Relaxed structures: Cd2Zn3SSe4

In Cd2Zn3SSe4, every Cd atom was replaced by Mg or Hg. Each began in the structure of Cd2Zn3SSe4, and the atoms and the lattice relaxed within its symmetry.

Cd2Zn3SSe4 (R3m), relaxed in r2SCAN:
{"group": "R3m", "cell": {"a": 4.092, "c": 50.497}, "sites": [["Cd", "3a", 0, 0, 0.4019], ["Cd", "3a", 0, 0, 0.5975], ["S", "3a", 0, 0, 0.2462], ["Se", "3a", 0, 0, 0.047], ["Se", "3a", 0, 0, 0.4541], ["Se", "3a", 0, 0, 0.6499], ["Se", "3a", 0, 0, 0.8515], ["Zn", "3a", 0, 0, 0.2002], ["Zn", "3a", 0, 0, 0.803], ["Zn", "3a", 0, 0, 0.9986]]}

Mg2Zn3SSe4 (R3m), relaxed in r2SCAN:
{"group": "R3m", "cell": {"a": 4.044, "c": 49.63}, "sites": [["Mg", "3a", 0, 0, 0.4005], ["Mg", "3a", 0, 0, 0.5971], ["S", "3a", 0, 0, 0.2484], ["Se", "3a", 0, 0, 0.0482], ["Se", "3a", 0, 0, 0.4526], ["Se", "3a", 0, 0, 0.6491], ["Se", "3a", 0, 0, 0.8517], ["Zn", "3a", 0, 0, 0.2012], ["Zn", "3a", 0, 0, 0.8023], ["Zn", "3a", 0, 0, 0.9988]]}

Hg2Zn3SSe4 (R3m), relaxed in r2SCAN:
{"group": "R3m", "cell": {"a": 4.103, "c": 50.673}, "sites": [["Hg", "3a", 0, 0, 0.4022], ["Hg", "3a", 0, 0, 0.5974], ["S", "3a", 0, 0, 0.7544], ["Se", "3a", 0, 0, 0.1487], ["Se", "3a", 0, 0, 0.3499], ["Se", "3a", 0, 0, 0.5455], ["Se", "3a", 0, 0, 0.9534], ["Zn", "3a", 0, 0, 0.0016], ["Zn", "3a", 0, 0, 0.197], ["Zn", "3a", 0, 0, 0.8001]]}

Hg2Zn3SSe4 (R3m), held on the lattice of Cd2Zn3SSe4, relaxed in r2SCAN:
{"group": "R3m", "cell": {"a": 4.092, "c": 50.499}, "sites": [["Hg", "3a", 0, 0, 0.4022], ["Hg", "3a", 0, 0, 0.5974], ["S", "3a", 0, 0, 0.7544], ["Se", "3a", 0, 0, 0.1486], ["Se", "3a", 0, 0, 0.3499], ["Se", "3a", 0, 0, 0.5454], ["Se", "3a", 0, 0, 0.9534], ["Zn", "3a", 0, 0, 0.0016], ["Zn", "3a", 0, 0, 0.197], ["Zn", "3a", 0, 0, 0.8001]]}
